Trigonal Ca3FeRuZnO9 from first principles

Ca3FeRuZnO9 was derived from Ba3Ru2ZnO9 (P-3m1) by replacing 50% of the Ru by Fe in an ordered pattern, then replacing Ba by Ca.

Method
We optimised the atoms and lattice with plane-wave r2SCAN in VASP, keeping the symmetry. We then ran the hybrid HSE06 (VASP) on the result. For comparison we relaxed it with the machine-learned potential MACE-MPA-0.

Computing times, on virtual CPUs of a shared Intel Xeon server
Method | k-points | One run
r2SCAN (VASP) | 7×7×5 | not given
HSE06 (VASP) | 4×4×3 | not given
MACE-MPA-0 | n/a | under 1 s on 1 CPU
PBEsol+DMFT (w2dynamics) | 8×8×6 | 54 min on 8 CPUs
One run is the wall time to compute the 15-atom cell from scratch, at fixed geometry with those k-points, plus any analysis of its bands, orbitals and charges, which differs between methods. DMFT's k-points and times are for primitive cells, which can have fewer atoms, and one run covers its bands and all the iterations of its loop.

A machine-learned potential finds that this structure, once disturbed, distorts and gains at least 67 meV per atom. Bulk Ca3FeRuZnO9 was computed with one antiparallel order, which can lower its symmetry. At its relaxed geometry under PBEsol, the parallel order ends within 15 meV per magnetic atom, so the true order is left open. That test may not hold for r2SCAN, which finds much larger moments.

Structure
The crystal is trigonal, P3m1 (No. 156), with a = 5.404 Å, c = 6.649 Å. Its sites are O 3d (0.0063, 0.5032, 0.993), 3d (0.1745, 0.3490, 0.676), 3d (0.3381, 0.1690, 0.327); Zn 1a (0, 0, 0.505); Fe 1b (1/3, 2/3, 0.827); Ru 1c (2/3, 1/3, 0.166); Ca 1a (0, 0, 0.995), 1b (1/3, 2/3, 0.347), 1c (2/3, 1/3, 0.671).

Properties
Property | Method and value
Band gap (eV) | r2SCAN gives 0.05, HSE06 gives 0.65
Formation energy (eV/atom) | r2SCAN gives −2.097
Volume per atom (Å³) | r2SCAN gives 11.21, MACE-MPA-0 gives 12.20

Dynamical mean-field theory (PBEsol+DMFT in w2dynamics; U = 7.2 eV and J = 0.82 eV on Fe d; U = 4.8 eV and J = 0.62 eV on Ru d; a static U of 8 eV on O p) describes the paramagnet at 600 K. Such results depend on U and J, and a gap is typically 0.6 eV off. The paramagnet is an insulator, whose states are 29% Fe and Ru d just below the gap and 67% just above. It has a gap of about 0.8 eV and unscreened d moments of up to 3.0 μB.

Stability
At 0 K, MACE-MPA-0 finds it unstable, with imaginary vibration at the zone centre (down to 187i cm⁻¹).